Relaxed structures: HfZr3C4

In HfZr3C4, one C atom in 16 (next to 6 Zr) was replaced by N or P. All runs used one cell of 32 atoms, in which the atoms and the lattice relaxed.

HfZr3C4 (R-3m), relaxed in r2SCAN (our DFT code):
{"group": "R-3m", "cell": {"a": 3.319, "c": 32.521}, "sites": [["C", "6c", 0, 0, 0.1247], ["C", "6c", 0, 0, 0.3741], ["Hf", "3a", 0, 0, 0], ["Zr", "3b", 0, 0, 0.5], ["Zr", "6c", 0, 0, 0.2505]]}

HfZr3C4 (R-3m), relaxed in PBEsol (our DFT code):
{"group": "R-3m", "cell": {"a": 3.29, "c": 32.244}, "sites": [["C", "6c", 0, 0, 0.1248], ["C", "6c", 0, 0, 0.3742], ["Hf", "3a", 0, 0, 0], ["Zr", "3b", 0, 0, 0.5], ["Zr", "6c", 0, 0, 0.2504]]}

HfZr3C4 (R-3m), relaxed in mBEEF (VASP):
{"group": "R-3m", "cell": {"a": 3.304, "c": 32.373}, "sites": [["C", "6c", 0, 0, 0.1247], ["C", "6c", 0, 0, 0.3739], ["Hf", "3a", 0, 0, 0], ["Zr", "3b", 0, 0, 0.5], ["Zr", "6c", 0, 0, 0.2506]]}

HfZr3C4 (R-3m), relaxed in HSE06 (our DFT code):
{"group": "R-3m", "cell": {"a": 3.308, "c": 32.414}, "sites": [["C", "6c", 0, 0, 0.1248], ["C", "6c", 0, 0, 0.3744], ["Hf", "3a", 0, 0, 0], ["Zr", "3b", 0, 0, 0.5], ["Zr", "6c", 0, 0, 0.2503]]}

N substituting for C (next to 6 Zr) in HfZr3C4 (R-3m), 1 in 16, relaxed in r2SCAN (our DFT code):
{"group": "R3m", "cell": {"a": 6.627, "c": 32.475}, "sites": [["C", "3a", 0, 0, 0.1254], ["C", "3a", 0, 0, 0.3741], ["C", "3a", 0, 0, 0.6252], ["C", "9b", 0, 0.5, 0.3741], ["C", "9b", 0.0012, 0.5006, 0.6255], ["C", "9b", 0.1667, 0.3334, 0.2086], ["C", "9b", 0.1673, 0.3345, 0.4585], ["Hf", "3a", 0, 0, 0], ["Hf", "9b", 0.1667, 0.3335, 0.3334], ["N", "3a", 0, 0, 0.8753], ["Zr", "3a", 0, 0, 0.2505], ["Zr", "3a", 0, 0, 0.5], ["Zr", "3a", 0, 0, 0.7495], ["Zr", "9b", 0.0002, 0.5001, 0.7495], ["Zr", "9b", 0.0004, 0.5002, 0.2506], ["Zr", "9b", 0.1668, 0.3337, 0.8332]]}

N substituting for C (next to 6 Zr) in HfZr3C4 (R-3m), 1 in 16, relaxed in PBEsol (our DFT code):
{"group": "R3m", "cell": {"a": 6.572, "c": 32.198}, "sites": [["C", "3a", 0, 0, 0.1253], ["C", "3a", 0, 0, 0.3742], ["C", "3a", 0, 0, 0.6252], ["C", "9b", 0, 0.5, 0.3742], ["C", "9b", 0.0011, 0.5005, 0.6255], ["C", "9b", 0.1667, 0.3333, 0.2086], ["C", "9b", 0.1672, 0.3344, 0.4584], ["Hf", "3a", 0, 0, 0], ["Hf", "9b", 0.1668, 0.3336, 0.3334], ["N", "3a", 0, 0, 0.8752], ["Zr", "3a", 0, 0, 0.2505], ["Zr", "3a", 0, 0, 0.5], ["Zr", "3a", 0, 0, 0.7495], ["Zr", "9b", 0, 0.5, 0.2505], ["Zr", "9b", 0, 0.5, 0.4999], ["Zr", "9b", 0.0002, 0.5001, 0.7495]]}

N substituting for C (next to 6 Zr) in HfZr3C4 (R-3m), 1 in 16, relaxed in mBEEF (VASP):
{"group": "R3m", "cell": {"a": 6.598, "c": 32.329}, "sites": [["C", "3a", 0, 0, 0.3746], ["C", "3a", 0, 0, 0.6261], ["C", "3a", 0, 0, 0.8747], ["C", "9b", 0, 0.5, 0.1247], ["C", "9b", 0.0012, 0.5006, 0.8749], ["C", "9b", 0.1667, 0.3334, 0.9594], ["C", "9b", 0.1673, 0.3345, 0.7076], ["Hf", "3a", 0, 0, 0], ["Hf", "9b", 0.0001, 0.5001, 0.9999], ["N", "3a", 0, 0, 0.1247], ["Zr", "3a", 0, 0, 0.2506], ["Zr", "3a", 0, 0, 0.5], ["Zr", "3a", 0, 0, 0.7494], ["Zr", "9b", 0.0006, 0.5003, 0.5002], ["Zr", "9b", 0.1667, 0.3335, 0.584], ["Zr", "9b", 0.167, 0.3339, 0.0826]]}

N substituting for C (next to 6 Zr) in HfZr3C4 (R-3m), 1 in 16, relaxed in HSE06 (our DFT code):
{"group": "R3m", "cell": {"a": 6.605, "c": 32.364}, "sites": [["C", "3a", 0, 0, 0.1254], ["C", "3a", 0, 0, 0.3744], ["C", "3a", 0, 0, 0.625], ["C", "9b", 0, 0.5, 0.3744], ["C", "9b", 0.0012, 0.5006, 0.6252], ["C", "9b", 0.1667, 0.3334, 0.2085], ["C", "9b", 0.1673, 0.3346, 0.4585], ["Hf", "3a", 0, 0, 0], ["Hf", "9b", 0.1667, 0.3335, 0.3334], ["N", "3a", 0, 0, 0.8752], ["Zr", "3a", 0, 0, 0.2503], ["Zr", "3a", 0, 0, 0.5], ["Zr", "3a", 0, 0, 0.7497], ["Zr", "9b", 0.0002, 0.5001, 0.7496], ["Zr", "9b", 0.0004, 0.5002, 0.2505], ["Zr", "9b", 0.1669, 0.3337, 0.8332]]}

P substituting for C (next to 6 Zr) in HfZr3C4 (R-3m), 1 in 16, relaxed in r2SCAN (our DFT code):
{"group": "R3m", "cell": {"a": 6.691, "c": 32.816}, "sites": [["C", "3a", 0, 0, 0.3728], ["C", "3a", 0, 0, 0.6259], ["C", "3a", 0, 0, 0.8766], ["C", "9b", 0, 0.5, 0.1247], ["C", "9b", 0.0013, 0.5006, 0.3735], ["C", "9b", 0.1667, 0.3334, 0.9592], ["C", "9b", 0.1673, 0.3346, 0.2092], ["Hf", "3a", 0, 0, 0.9996], ["Hf", "9b", 0.1678, 0.3356, 0.3325], ["P", "3a", 0, 0, 0.1248], ["Zr", "3a", 0, 0, 0.2508], ["Zr", "3a", 0, 0, 0.5], ["Zr", "3a", 0, 0, 0.7495], ["Zr", "9b", 0.002, 0.501, 0.2512], ["Zr", "9b", 0.0132, 0.5066, 0.5026], ["Zr", "9b", 0.1733, 0.3466, 0.0803]]}

P substituting for C (next to 6 Zr) in HfZr3C4 (R-3m), 1 in 16, relaxed in PBEsol (our DFT code):
{"group": "R3m", "cell": {"a": 6.633, "c": 32.533}, "sites": [["C", "3a", 0, 0, 0.1232], ["C", "3a", 0, 0, 0.3742], ["C", "3a", 0, 0, 0.6273], ["C", "9b", 0, 0.5, 0.3742], ["C", "9b", 0.0013, 0.5006, 0.1241], ["C", "9b", "1/6", "1/3", 0.2086], ["C", "9b", 0.1673, 0.3346, 0.9598], ["Hf", "3a", 0, 0, 0.0004], ["Hf", "9b", 0.0021, 0.5011, 0.0008], ["P", "3a", 0, 0, 0.8752], ["Zr", "3a", 0, 0, 0.2505], ["Zr", "3a", 0, 0, 0.4999], ["Zr", "3a", 0, 0, 0.7492], ["Zr", "9b", 0.0132, 0.5066, 0.253], ["Zr", "9b", 0.1676, 0.3352, 0.0821], ["Zr", "9b", 0.1733, 0.3465, 0.8307]]}

P substituting for C (next to 6 Zr) in HfZr3C4 (R-3m), 1 in 16, relaxed in mBEEF (VASP):
{"group": "R3m", "cell": {"a": 6.66, "c": 32.666}, "sites": [["C", "3a", 0, 0, 0.1234], ["C", "3a", 0, 0, 0.3739], ["C", "3a", 0, 0, 0.6274], ["C", "9b", 0, 0.5, 0.3739], ["C", "9b", 0, 0.5, 0.8753], ["C", "9b", 0.0013, 0.5006, 0.124], ["C", "9b", 0.1673, 0.3346, 0.9601], ["Hf", "3a", 0, 0, 0.0004], ["Hf", "9b", 0.0024, 0.5012, 0.0008], ["P", "3a", 0, 0, 0.8753], ["Zr", "3a", 0, 0, 0.2505], ["Zr", "3a", 0, 0, 0.5], ["Zr", "3a", 0, 0, 0.749], ["Zr", "9b", 0.0132, 0.5066, 0.2532], ["Zr", "9b", 0.1677, 0.3354, 0.082], ["Zr", "9b", 0.1733, 0.3465, 0.8307]]}

P substituting for C (next to 6 Zr) in HfZr3C4 (R-3m), 1 in 16, relaxed in HSE06 (our DFT code):
{"group": "R3m", "cell": {"a": 6.669, "c": 32.699}, "sites": [["C", "3a", 0, 0, 0.1235], ["C", "3a", 0, 0, 0.3744], ["C", "3a", 0, 0, 0.6269], ["C", "9b", 0, 0.5, 0.3744], ["C", "9b", 0.0013, 0.5006, 0.1242], ["C", "9b", 0.1667, 0.3333, 0.2085], ["C", "9b", 0.1673, 0.3346, 0.9595], ["Hf", "3a", 0, 0, 0.0003], ["Hf", "9b", 0.0022, 0.5011, 0.0008], ["P", "3a", 0, 0, 0.8752], ["Zr", "3a", 0, 0, 0.2503], ["Zr", "3a", 0, 0, 0.5], ["Zr", "3a", 0, 0, 0.7493], ["Zr", "9b", 0.0134, 0.5067, 0.2529], ["Zr", "9b", 0.1677, 0.3354, 0.0822], ["Zr", "9b", 0.1734, 0.3467, 0.8308]]}
